Relaxed structures: Mg10Zn3Ga3

One point defect at a time was put into Mg10Zn3Ga3: Zn vacancy; Zn-on-Ga antisite. The perfect cell has 32 atoms. Its lattice was held, and the atoms relaxed.

A neutral Zn vacancy in Mg10Zn3Ga3 (P-62m), 32-atom cell, relaxed in r2SCAN (VASP):
{"group": "Amm2", "cell": {"a": 11.345, "b": 13.798, "c": 7.966}, "sites": [["Ga", "4c", 0.2597, 0, 0.391], ["Ga", "8f", 0.2418, 0.1955, 0.8044], ["Mg", "2a", 0, 0, 0.2458], ["Mg", "2b", 0.5, 0, 0.2391], ["Mg", "4c", 0.2564, 0, 0.7486], ["Mg", "4d", 0, 0.1185, 0.8831], ["Mg", "4e", 0.5, 0.124, 0.873], ["Mg", "8f", 0.1251, 0.1619, 0.5002], ["Mg", "8f", 0.2502, 0.1268, 0.1268], ["Mg", "8f", 0.3744, 0.1699, 0.4994], ["Zn", "2b", 0.5, 0, 0.5956], ["Zn", "4d", 0, 0.2038, 0.2045], ["Zn", "4e", 0.5, 0.198, 0.198]]}

A neutral Zn vacancy in Mg10Zn3Ga3 (P-62m), 32-atom cell, relaxed in PBEsol (VASP):
{"group": "Amm2", "cell": {"a": 11.314, "b": 13.807, "c": 7.972}, "sites": [["Ga", "4c", 0.2622, 0, 0.3928], ["Ga", "8f", 0.2413, 0.197, 0.8035], ["Mg", "2a", 0, 0, 0.2459], ["Mg", "2b", 0.5, 0, 0.2363], ["Mg", "4c", 0.2556, 0, 0.7518], ["Mg", "4d", 0, 0.1176, 0.8823], ["Mg", "4e", 0.5, 0.1232, 0.8735], ["Mg", "8f", 0.1247, 0.1601, 0.5004], ["Mg", "8f", 0.25, 0.1254, 0.1251], ["Mg", "8f", 0.3747, 0.1705, 0.5003], ["Zn", "2b", 0.5, 0, 0.5942], ["Zn", "4d", 0, 0.204, 0.2039], ["Zn", "4e", 0.5, 0.1982, 0.1989]]}

A neutral Zn-on-Ga antisite in Mg10Zn3Ga3 (P-62m), 32-atom cell, relaxed in r2SCAN (VASP):
{"group": "Amm2", "cell": {"a": 11.345, "b": 13.798, "c": 7.966}, "sites": [["Ga", "2a", 0, 0, 0.3915], ["Ga", "4d", 0, 0.1963, 0.804], ["Ga", "4e", 0.5, 0.197, 0.8029], ["Mg", "2a", 0, 0, 0.7461], ["Mg", "2b", 0.5, 0, 0.7461], ["Mg", "4c", 0.2538, 0, 0.2471], ["Mg", "4d", 0, 0.1266, 0.1264], ["Mg", "4e", 0.5, 0.1243, 0.1263], ["Mg", "8f", 0.1251, 0.1665, 0.5002], ["Mg", "8f", 0.2502, 0.1232, 0.877], ["Mg", "8f", 0.3752, 0.1663, 0.4997], ["Zn", "2b", 0.5, 0, 0.3938], ["Zn", "4c", 0.2523, 0, 0.6027], ["Zn", "8f", 0.2507, 0.1993, 0.1991]]}

A neutral Zn-on-Ga antisite in Mg10Zn3Ga3 (P-62m), 32-atom cell, relaxed in PBEsol (VASP):
{"group": "Amm2", "cell": {"a": 11.314, "b": 13.807, "c": 7.972}, "sites": [["Ga", "2a", 0, 0, 0.3946], ["Ga", "4d", 0, 0.1978, 0.8027], ["Ga", "4e", 0.5, 0.1981, 0.8019], ["Mg", "2a", 0, 0, 0.7503], ["Mg", "2b", 0.5, 0, 0.7477], ["Mg", "4c", 0.2534, 0, 0.2457], ["Mg", "4d", 0, 0.1246, 0.1247], ["Mg", "4e", 0.5, 0.123, 0.125], ["Mg", "8f", 0.1254, 0.1665, 0.5003], ["Mg", "8f", 0.2502, 0.1225, 0.8778], ["Mg", "8f", 0.375, 0.166, 0.4995], ["Zn", "2b", 0.5, 0, 0.395], ["Zn", "4c", 0.2516, 0, 0.6016], ["Zn", "8f", 0.2506, 0.1999, 0.1996]]}
